Tetragonal UPS from first principles

UPS was built from UAsTe (I4/mmm) by replacing Te by S, then replacing As by P.

Method
We optimised the atoms and lattice with plane-wave PBEsol in our DFT code, keeping the symmetry. We then ran the hybrid HSE06 (our DFT code) on the result.

Computing times, on virtual CPUs of a shared AMD EPYC server
Method | k-points | One run
PBEsol (our DFT code) | 9×9×9 | 70 s on 1 CPU
r2SCAN (VASP) | 9×9×9 | not given
HSE06 (our DFT code) | 7×7×7 | 2.5 min on 16 CPUs
HISS (our DFT code) | 5×5×5 | 1.9 min on 8 CPUs
One run is the wall time to compute the 6-atom cell from scratch, at fixed geometry with those k-points, plus any analysis of its bands, orbitals and charges, which differs between methods.

The formation energy's elemental references include orthorhombic P and the S8 molecule. In compounds of U, Np and Pu the orbital moment opposes the spin and is usually the larger, so a spin moment doesn't compare with a measured moment. Several 5f metals to which DFT gives moments, such as δ-Pu and UAl2, really have no magnetic order. Spin-orbit coupling is strong in a 5f shell, and a method leaves it out unless its name or settings say otherwise. PBEsol: Without a Hubbard U, the 5f levels lie too near the Fermi level, and PBEsol's volumes for magnetic 5f compounds are typically 4 to 5% below the measured ones. HSE06: A partly filled 5f shell can settle in one of several states, which need not be the lowest, nor the same in every cell. HSE06 tends to make a metal's bands too wide and its moments too large, so a GGA is often nearer to measurement. Bulk UPS was computed with parallel spins. At its relaxed geometry under PBEsol, the lower of two antiparallel starts ends about 45 meV per magnetic atom higher, and no other order was tried.

Structure
data_UPS
_symmetry_space_group_name_H-M 'I4/mmm'
_symmetry_Int_Tables_number 139
_cell_length_a 3.735
_cell_length_b 3.735
_cell_length_c 15.235
_cell_angle_alpha 90
_cell_angle_beta 90
_cell_angle_gamma 90
loop_
_atom_site_label
_atom_site_fract_x
_atom_site_fract_y
_atom_site_fract_z
P1 0 0.5 0
S1 0 0 0.3174
U1 0 0 0.1357

Properties
Method | Formation energy (eV/atom) | Spin moment per atom (μB) | Volume per atom (Å³)
PBEsol | −1.199 | 0.57 | 17.71
HSE06 | n/a | 0.67 | n/a

It has no band gap in PBEsol, and the states at the Fermi level are mainly U f. It has none in HSE06 either.

Stability
At 0 K, the machine-learned potential MACE-MPA-0 finds it unstable, with imaginary vibration in a supercell of 24 atoms (down to 87i cm⁻¹).